Relaxed structures: GaVSe4

The amount of Cd in GaVSe4 was varied, by putting it in place of one Ga atom in cells of 48 and 30 atoms. In each cell the atoms and the lattice relaxed.

Cd substituting for Ga in GaVSe4 (I-4), 12.5% Cd, relaxed in PBEsol:
{"group": "I-4", "cell": {"a": 10.885, "c": 20.376}, "sites": [["Cd", "2d", 0, 0.5, 0.75], ["Ga", "2c", 0, 0.5, 0.25], ["Ga", "4e", 0, 0, 0.252], ["Ga", "8g", 0.2446, 0.2517, 0.9992], ["Se", "8g", 0.114, 0.8856, 0.9389], ["Se", "8g", 0.1158, 0.6158, 0.5666], ["Se", "8g", 0.1177, 0.8791, 0.4358], ["Se", "8g", 0.1185, 0.6198, 0.0642], ["Se", "8g", 0.1293, 0.1305, 0.8145], ["Se", "8g", 0.1303, 0.6328, 0.3152], ["Se", "8g", 0.1316, 0.8664, 0.6834], ["Se", "8g", 0.1422, 0.6454, 0.8191], ["V", "8g", 0.002, 0.2508, 0.3757], ["V", "8g", 0.0027, 0.7522, 0.8756]]}

Cd substituting for Ga in GaVSe4 (I-4), 20% Cd, relaxed in PBEsol:
{"group": "I-4", "cell": {"a": 12.209, "c": 10.174}, "sites": [["Cd", "2d", 0, 0.5, 0.75], ["Ga", "8g", 0.0974, 0.7987, 0.2467], ["Se", "8g", 0.0432, 0.153, 0.8827], ["Se", "8g", 0.0465, 0.6403, 0.1161], ["Se", "8g", 0.0529, 0.6746, 0.6135], ["Se", "8g", 0.0658, 0.1491, 0.3659], ["Se", "8g", 0.2476, 0.2481, 0.1169], ["V", "2a", 0, 0, 0], ["V", "8g", 0.1, 0.2971, 0.4977]]}
